Relaxed structures: MgCdZnSe3

Films of MgCdZnSe3 with (10-10) faces were cut to different thicknesses. Each has the bulk's composition, and bare surfaces. Indices refer to the conventional cell of the ordered crystal (P63mc). The in-plane lattice was held at the bulk's, and all atoms relaxed.

MgCdZnSe3 (P63mc), relaxed in r2SCAN+D3(BJ):
{"group": "P6_3mc", "cell": {"a": 4.152, "c": 20.494}, "sites": [["Cd", "2b", "1/3", "2/3", 0], ["Mg", "2b", "1/3", "2/3", 0.33], ["Se", "2b", "1/3", "2/3", 0.2046], ["Se", "2b", "1/3", "2/3", 0.5494], ["Se", "2b", "1/3", "2/3", 0.8716], ["Zn", "2b", "1/3", "2/3", 0.6686]]}

The (10-10) surface of MgCdZnSe3 (P63mc), 3.6 Å film, relaxed in HSE06:
12
Lattice="4.1935 0 0 0 20.615 0 0 0 14.1994" pbc="T T F"
Se 2.097 9.159 5.999
Se 2.097 2.424 6.285
Se 2.097 16.304 6.46
Cd 0 10.412 6.824
Mg 0 3.634 6.9
Zn 2.097 7.045 7.099
Zn 0 17.353 7.1
Mg 2.097 13.941 7.3
Cd 2.097 0.104 7.375
Se 0 5.996 7.739
Se 0 12.732 7.915
Se 0 19.467 8.2

The (10-10) surface of MgCdZnSe3 (P63mc), 3.6 Å film, relaxed in PBEsol:
12
Lattice="4.1546 0 0 0 20.4783 0 0 0 14.1994" pbc="T T F"
Se 2.077 9.091 6.016
Se 2.077 2.395 6.23
Se 2.077 16.208 6.413
Mg 0 3.612 6.907
Cd 0 10.343 6.856
Zn 2.077 7.004 7.129
Zn 0 17.243 7.071
Cd 2.077 0.104 7.344
Mg 2.077 13.851 7.293
Se 0 5.968 7.787
Se 0 12.634 7.969
Se 0 19.33 8.184

The (10-10) surface of MgCdZnSe3 (P63mc), 3.6 Å film, relaxed in r2SCAN:
12
Lattice="4.1773 0 0 0 20.5926 0 0 0 14.1994" pbc="T T F"
Se 2.089 9.137 6.005
Se 2.089 2.424 6.288
Se 2.089 16.297 6.461
Cd 0 10.393 6.842
Mg 0 3.635 6.908
Zn 2.089 7.039 7.104
Zn 0 17.335 7.095
Mg 2.089 13.931 7.291
Cd 2.089 0.097 7.357
Se 0 6.001 7.739
Se 0 12.72 7.911
Se 0 19.433 8.194

The (10-10) surface of MgCdZnSe3 (P63mc), 3.6 Å film, relaxed in r2SCAN+D3(BJ):
12
Lattice="4.1523 0 0 0 20.4933 0 0 0 14.1994" pbc="T T F"
Se 2.076 9.088 5.981
Se 2.076 2.408 6.256
Se 2.076 16.218 6.43
Cd 0 10.346 6.84
Mg 0 3.621 6.903
Zn 2.076 7.009 7.111
Zn 0 17.256 7.088
Mg 2.076 13.867 7.296
Cd 2.076 0.099 7.359
Se 0 5.971 7.769
Se 0 12.654 7.943
Se 0 19.334 8.219

The (10-10) surface of MgCdZnSe3 (P63mc), 7.2 Å film, relaxed in HSE06:
24
Lattice="4.1935 0 0 0 20.615 0 0 0 17.7974" pbc="T T F"
Se 2.097 2.717 6.155
Se 2.097 9.254 6.222
Se 2.097 16.351 6.364
Cd 2.097 0.312 6.933
Zn 2.097 7.117 7.195
Mg 2.097 14.025 7.193
Mg 0 3.371 7.423
Zn 0 17.019 7.472
Cd 0 10.057 7.561
Se 0 19.562 7.64
Se 0 5.999 7.849
Se 0 12.789 7.874
Se 0 2.481 9.923
Se 0 16.306 9.948
Se 0 9.254 10.157
Cd 0 20.364 10.236
Zn 0 6.711 10.325
Mg 0 13.679 10.374
Mg 2.097 3.717 10.604
Zn 2.097 17.424 10.602
Cd 2.097 10.62 10.865
Se 2.097 6.043 11.433
Se 2.097 13.025 11.642
Se 2.097 19.562 11.576

The (10-10) surface of MgCdZnSe3 (P63mc), 7.2 Å film, relaxed in PBEsol:
24
Lattice="4.1546 0 0 0 20.4783 0 0 0 17.7974" pbc="T T F"
Se 2.077 2.695 6.124
Se 2.077 9.186 6.239
Se 2.077 16.28 6.368
Cd 2.077 0.334 6.986
Zn 2.077 7.083 7.247
Mg 2.077 13.966 7.247
Mg 0 3.323 7.429
Zn 0 16.903 7.495
Cd 0 9.965 7.596
Se 0 19.42 7.641
Se 0 5.955 7.874
Se 0 12.675 7.888
Se 0 2.435 9.909
Se 0 16.194 9.923
Se 0 9.181 10.156
Cd 0 20.204 10.202
Zn 0 6.664 10.303
Mg 0 13.562 10.368
Mg 2.077 3.727 10.55
Zn 2.077 17.322 10.55
Cd 2.077 10.573 10.811
Se 2.077 6.041 11.43
Se 2.077 19.425 11.558
Se 2.077 12.934 11.673

The (10-10) surface of MgCdZnSe3 (P63mc), 7.2 Å film, relaxed in r2SCAN:
24
Lattice="4.1773 0 0 0 20.5926 0 0 0 17.7974" pbc="T T F"
Se 2.089 2.725 6.157
Se 2.089 9.241 6.231
Se 2.089 16.335 6.383
Cd 2.089 0.327 6.953
Zn 2.089 7.122 7.216
Mg 2.089 14 7.19
Mg 0 3.38 7.427
Zn 0 16.992 7.488
Cd 0 10.03 7.592
Se 0 19.522 7.621
Se 0 6.004 7.847
Se 0 12.765 7.88
Se 0 2.468 9.917
Se 0 16.3 9.95
Se 0 9.225 10.176
Cd 0 20.326 10.206
Zn 0 6.696 10.31
Mg 0 13.676 10.37
Mg 2.089 3.704 10.608
Zn 2.089 17.419 10.581
Cd 2.089 10.623 10.844
Se 2.089 6.039 11.414
Se 2.089 13.021 11.64
Se 2.089 19.537 11.567

The (10-10) surface of MgCdZnSe3 (P63mc), 7.2 Å film, relaxed in r2SCAN+D3(BJ):
24
Lattice="4.1523 0 0 0 20.4933 0 0 0 17.7974" pbc="T T F"
Se 2.076 2.719 6.143
Se 2.076 9.193 6.212
Se 2.076 16.258 6.367
Cd 2.076 0.334 6.963
Zn 2.076 7.089 7.22
Mg 2.076 13.936 7.193
Mg 0 3.363 7.426
Zn 0 16.908 7.483
Cd 0 9.978 7.585
Se 0 19.425 7.638
Se 0 5.971 7.862
Se 0 12.697 7.893
Se 0 2.451 9.904
Se 0 16.218 9.936
Se 0 9.179 10.16
Cd 0 20.224 10.213
Zn 0 6.662 10.314
Mg 0 13.61 10.372
Mg 2.076 3.689 10.604
Zn 2.076 17.336 10.577
Cd 2.076 10.581 10.834
Se 2.076 6.012 11.431
Se 2.076 19.439 11.586
Se 2.076 12.966 11.655

The (10-10) surface of MgCdZnSe3 (P63mc), 10.8 Å film, relaxed in HSE06:
36
Lattice="4.1935 0 0 0 20.615 0 0 0 21.3955" pbc="T T F"
Se 2.097 2.785 6.168
Se 2.097 9.285 6.152
Se 2.097 16.423 6.448
Cd 2.097 0.362 6.866
Mg 2.097 14.06 7.112
Zn 2.097 7.168 7.163
Mg 0 3.418 7.465
Cd 0 10.09 7.497
Se 0 19.593 7.547
Zn 0 17.031 7.601
Se 0 6.047 7.83
Se 0 12.816 7.78
Se 0 2.557 9.943
Se 0 16.298 10.042
Se 0 9.258 10.061
Cd 0 20.5 10.054
Zn 0 6.785 10.244
Mg 0 13.688 10.244
Mg 2.097 3.381 11.152
Zn 2.097 17.093 11.152
Cd 2.097 10.193 11.341
Se 2.097 19.566 11.334
Se 2.097 5.99 11.353
Se 2.097 12.864 11.453
Se 2.097 2.509 13.616
Se 2.097 16.354 13.566
Zn 2.097 6.724 13.795
Se 2.097 9.285 13.849
Mg 2.097 13.726 13.931
Cd 2.097 20.397 13.899
Zn 0 17.476 14.233
Mg 0 3.752 14.284
Cd 0 10.669 14.53
Se 0 6.115 14.948
Se 0 13.092 15.227
Se 0 19.593 15.244

The (10-10) surface of MgCdZnSe3 (P63mc), 10.8 Å film, relaxed in PBEsol:
36
Lattice="4.1546 0 0 0 20.4783 0 0 0 21.3955" pbc="T T F"
Se 2.077 2.762 6.142
Se 2.077 9.22 6.188
Se 2.077 16.357 6.478
Cd 2.077 0.386 6.944
Zn 2.077 7.141 7.239
Mg 2.077 13.997 7.174
Mg 0 3.386 7.465
Cd 0 10.004 7.544
Zn 0 16.92 7.645
Se 0 19.45 7.562
Se 0 12.704 7.805
Se 0 6.009 7.874
Se 0 2.521 9.924
Se 0 16.195 10.043
Cd 0 20.355 10.041
Se 0 9.186 10.078
Zn 0 6.739 10.254
Mg 0 13.585 10.251
Mg 2.077 3.346 11.145
Zn 2.077 16.978 11.141
Se 2.077 19.425 11.318
Se 2.077 5.956 11.353
Cd 2.077 10.115 11.354
Se 2.077 12.76 11.471
Se 2.077 16.248 13.522
Se 2.077 2.465 13.591
Zn 2.077 6.681 13.751
Se 2.077 9.211 13.833
Mg 2.077 13.625 13.931
Cd 2.077 20.243 13.851
Mg 0 3.758 14.222
Zn 0 17.38 14.157
Cd 0 10.625 14.452
Se 0 6.118 14.918
Se 0 19.459 15.208
Se 0 13.001 15.254

The (10-10) surface of MgCdZnSe3 (P63mc), 10.8 Å film, relaxed in r2SCAN:
36
Lattice="4.1773 0 0 0 20.5926 0 0 0 21.3955" pbc="T T F"
Se 2.089 2.791 6.171
Se 2.089 9.265 6.161
Se 2.089 16.408 6.477
Cd 2.089 0.377 6.896
Mg 2.089 14.038 7.117
Zn 2.089 7.173 7.197
Mg 0 3.429 7.468
Cd 0 10.067 7.52
Se 0 19.553 7.537
Zn 0 17.009 7.625
Se 0 6.051 7.845
Se 0 12.792 7.789
Se 0 2.553 9.935
Cd 0 20.476 10.033
Se 0 9.24 10.076
Se 0 16.284 10.051
Zn 0 6.782 10.248
Mg 0 13.673 10.246
Mg 2.089 3.377 11.149
Zn 2.089 17.078 11.148
Se 2.089 5.987 11.344
Se 2.089 19.536 11.32
Cd 2.089 10.179 11.362
Se 2.089 12.85 11.46
Se 2.089 2.496 13.607
Se 2.089 16.348 13.551
Zn 2.089 6.712 13.77
Se 2.089 9.256 13.858
Mg 2.089 13.726 13.927
Cd 2.089 20.364 13.876
Zn 0 17.469 14.199
Mg 0 3.742 14.279
Cd 0 10.673 14.499
Se 0 6.112 14.918
Se 0 13.087 15.224
Se 0 19.561 15.234

The (10-10) surface of MgCdZnSe3 (P63mc), 10.8 Å film, relaxed in r2SCAN+D3(BJ):
36
Lattice="4.1523 0 0 0 20.4933 0 0 0 21.3955" pbc="T T F"
Se 2.076 2.786 6.167
Se 2.076 9.217 6.154
Se 2.076 16.332 6.473
Cd 2.076 0.383 6.916
Mg 2.076 13.971 7.129
Zn 2.076 7.139 7.21
Mg 0 3.415 7.473
Cd 0 10.015 7.523
Zn 0 16.924 7.632
Se 0 19.456 7.559
Se 0 12.723 7.808
Se 0 6.019 7.864
Se 0 2.543 9.929
Se 0 16.203 10.045
Cd 0 20.38 10.043
Se 0 9.194 10.068
Zn 0 6.747 10.256
Mg 0 13.606 10.251
Mg 2.076 3.36 11.144
Zn 2.076 16.994 11.14
Se 2.076 19.44 11.327
Se 2.076 5.956 11.35
Cd 2.076 10.133 11.353
Se 2.076 12.79 11.467
Se 2.076 16.265 13.531
Se 2.076 2.477 13.587
Zn 2.076 6.678 13.763
Se 2.076 9.209 13.837
Mg 2.076 13.662 13.922
Cd 2.076 20.262 13.873
Zn 0 17.386 14.186
Mg 0 3.725 14.266
Cd 0 10.63 14.479
Se 0 6.086 14.922
Se 0 13.032 15.228
Se 0 19.463 15.242
